Relaxed structures: HfPtSe2Te2

Sheets with different numbers of (100) layers were taken from layered HfPtSe2Te2, stacked as in the bulk. Indices refer to the conventional cell of the ordered crystal (Cm). Each sheet stands free in vacuum, and its atoms and in-plane lattice relaxed.

HfPtSe2Te2 (Cm), relaxed in rVV10 (our DFT code):
{"group": "Cm", "cell": {"a": 14.019, "b": 3.9, "c": 6.559, "beta": 117.29}, "sites": [["Hf", "2a", 0.4925, 0.5, 0.0557], ["Pt", "2a", 0.0042, 0.5, 0.4709], ["Se", "2a", 0.1381, 0, 0.474], ["Se", "2a", 0.3597, 0, 0.0238], ["Te", "2a", 0.1207, 0.5, 0.9411], ["Te", "2a", 0.3849, 0.5, 0.5345]]}

HfPtSe2Te2 (Cm), relaxed in r2SCAN+D3(BJ)-ATM (our DFT code):
{"group": "Cm", "cell": {"a": 14.217, "b": 3.832, "c": 6.457, "beta": 116.03}, "sites": [["Hf", "2a", 0.4928, 0.5, 0.0532], ["Pt", "2a", 0.0041, 0.5, 0.4727], ["Se", "2a", 0.1302, 0, 0.4684], ["Se", "2a", 0.3653, 0, 0.0331], ["Te", "2a", 0.1171, 0.5, 0.9335], ["Te", "2a", 0.3906, 0.5, 0.5392]]}

A sheet of HfPtSe2Te2 (Cm), 1 layer, relaxed in r2SCAN+D3(BJ) (our DFT code):
6
Lattice="6.4246 0 0 0 3.8319 0 0 0 16.4687" pbc="T T F"
Se 5.381 1.916 6.513
Te 2.285 0 6.855
Hf 6.043 0 8.156
Pt 3.412 1.916 8.302
Te 1.154 1.916 9.765
Se 4.212 0 9.904

A sheet of HfPtSe2Te2 (Cm), 1 layer, relaxed in rVV10 (our DFT code):
6
Lattice="6.4918 0 0 0 3.8853 0 0 0 16.4687" pbc="T T F"
Se 5.458 1.943 6.471
Te 2.297 0 6.821
Hf 6.092 0 8.151
Pt 3.456 1.943 8.304
Te 1.15 1.943 9.796
Se 4.267 0 9.952

A sheet of HfPtSe2Te2 (Cm), 1 layer, relaxed in BEEF-vdW (VASP):
6
Lattice="6.4841 0 0 0 3.8753 0 0 0 16.4687" pbc="T T F"
Se 5.452 1.938 6.478
Te 2.294 0 6.851
Hf 6.08 0 8.146
Pt 3.452 1.938 8.307
Te 1.147 1.938 9.771
Se 4.271 0 9.941

A sheet of HfPtSe2Te2 (Cm), 1 layer, relaxed in r2SCAN+D3(BJ)-ATM (our DFT code):
6
Lattice="6.4286 0 0 0 3.8339 0 0 0 16.4687" pbc="T T F"
Se 5.384 1.917 6.514
Te 2.286 0 6.857
Hf 6.047 0 8.156
Pt 3.414 1.917 8.302
Te 1.155 1.917 9.763
Se 4.215 0 9.903

A sheet of HfPtSe2Te2 (Cm), 2 layers, relaxed in r2SCAN+D3(BJ) (our DFT code):
12
Lattice="6.4352 0 0 0 3.8287 0 0 0 22.7063" pbc="T T F"
Se 5.404 1.914 6.442
Te 2.301 0 6.818
Hf 6.06 0 8.087
Pt 3.439 1.914 8.257
Te 1.162 1.914 9.688
Se 4.256 0 9.861
Se 2.088 0 12.833
Te 5.423 1.914 13.125
Hf 2.757 1.914 14.463
Pt 0.114 0 14.584
Te 4.3 0 16.065
Se 0.909 1.914 16.192

A sheet of HfPtSe2Te2 (Cm), 2 layers, relaxed in rVV10 (our DFT code):
12
Lattice="6.5227 0 0 0 3.8824 0 0 0 22.7063" pbc="T T F"
Se 5.467 1.941 6.411
Te 2.293 0 6.805
Hf 6.102 0 8.088
Pt 3.466 1.941 8.282
Te 1.132 1.941 9.733
Se 4.314 0 9.929
Se 2.16 0 12.784
Te 5.508 1.941 13.063
Hf 2.809 1.941 14.449
Pt 0.147 0 14.565
Te 4.377 0 16.082
Se 0.957 1.941 16.221

A sheet of HfPtSe2Te2 (Cm), 2 layers, relaxed in BEEF-vdW (VASP):
12
Lattice="6.4937 0 0 0 3.8733 0 0 0 22.7063" pbc="T T F"
Se 5.501 1.937 6.173
Te 2.336 0 6.558
Hf 6.128 0 7.843
Pt 3.5 1.937 8.012
Te 1.188 1.937 9.465
Se 4.33 0 9.649
Se 2.097 0 13.025
Te 5.435 1.937 13.376
Hf 2.735 1.937 14.685
Pt 0.099 0 14.841
Te 4.292 0 16.312
Se 0.921 1.937 16.476

A sheet of HfPtSe2Te2 (Cm), 2 layers, relaxed in r2SCAN+D3(BJ)-ATM (our DFT code):
12
Lattice="6.4412 0 0 0 3.8324 0 0 0 22.7063" pbc="T T F"
Se 5.413 1.916 6.412
Te 2.307 0 6.783
Hf 6.071 0 8.056
Pt 3.443 1.916 8.221
Te 1.168 1.916 9.656
Se 4.26 0 9.825
Se 2.086 0 12.864
Te 5.426 1.916 13.163
Hf 2.757 1.916 14.495
Pt 0.11 0 14.62
Te 4.3 0 16.096
Se 0.909 1.916 16.225

A sheet of HfPtSe2Te2 (Cm), 3 layers, relaxed in r2SCAN+D3(BJ) (our DFT code):
18
Lattice="6.4392 0 0 0 3.8266 0 0 0 28.9438" pbc="T T F"
Se 5.392 1.913 6.378
Te 2.288 0 6.754
Hf 6.05 0 8.023
Pt 3.427 1.913 8.194
Te 1.149 1.913 9.625
Se 4.247 0 9.798
Se 2.114 0 12.762
Te 5.448 1.913 13.084
Hf 2.776 1.913 14.394
Pt 0.145 0 14.537
Te 4.318 0 15.985
Se 0.955 1.913 16.149
Se 5.245 1.913 19.135
Te 2.144 0 19.428
Hf 5.917 0 20.765
Pt 3.271 1.913 20.887
Te 1.022 1.913 22.367
Se 4.069 0 22.495

A sheet of HfPtSe2Te2 (Cm), 3 layers, relaxed in rVV10 (our DFT code):
18
Lattice="6.5371 0 0 0 3.8889 0 0 0 28.9438" pbc="T T F"
Se 5.457 1.944 6.417
Te 2.279 0 6.819
Hf 6.095 0 8.089
Pt 3.456 1.944 8.29
Te 1.112 1.944 9.729
Se 4.311 0 9.933
Se 2.17 0 12.728
Te 5.525 1.944 13.048
Hf 2.808 1.944 14.39
Pt 0.168 0 14.537
Te 4.376 0 16.002
Se 1.001 1.944 16.204
Se 5.367 1.944 19.027
Te 2.185 0 19.297
Hf 6.017 0 20.689
Pt 3.348 1.944 20.796
Te 1.054 1.944 22.311
Se 4.159 0 22.453

A sheet of HfPtSe2Te2 (Cm), 3 layers, relaxed in BEEF-vdW (VASP):
18
Lattice="6.497 0 0 0 3.8728 0 0 0 28.9438" pbc="T T F"
Se 5.584 1.936 5.893
Te 2.418 0 6.279
Hf 6.212 0 7.563
Pt 3.583 1.936 7.733
Te 1.27 1.936 9.184
Se 4.414 0 9.369
Se 2.134 0 12.717
Te 5.471 1.936 13.079
Hf 2.768 1.936 14.379
Pt 0.136 0 14.541
Te 4.326 0 16.002
Se 0.965 1.936 16.181
Se 5.204 1.936 19.547
Te 2.047 0 19.897
Hf 5.843 0 21.205
Pt 3.205 1.936 21.362
Te 0.905 1.936 22.834
Se 4.029 0 22.997

A sheet of HfPtSe2Te2 (Cm), 3 layers, relaxed in r2SCAN+D3(BJ)-ATM (our DFT code):
18
Lattice="6.4452 0 0 0 3.8312 0 0 0 28.9438" pbc="T T F"
Se 5.425 1.916 6.318
Te 2.318 0 6.689
Hf 6.085 0 7.961
Pt 3.455 1.916 8.127
Te 1.18 1.916 9.561
Se 4.274 0 9.731
Se 2.113 0 12.762
Te 5.452 1.916 13.086
Hf 2.777 1.916 14.394
Pt 0.141 0 14.537
Te 4.32 0 15.988
Se 0.951 1.916 16.147
Se 5.226 1.916 19.198
Te 2.122 0 19.496
Hf 5.898 0 20.827
Pt 3.249 1.916 20.953
Te 0.998 1.916 22.43
Se 4.05 0 22.558
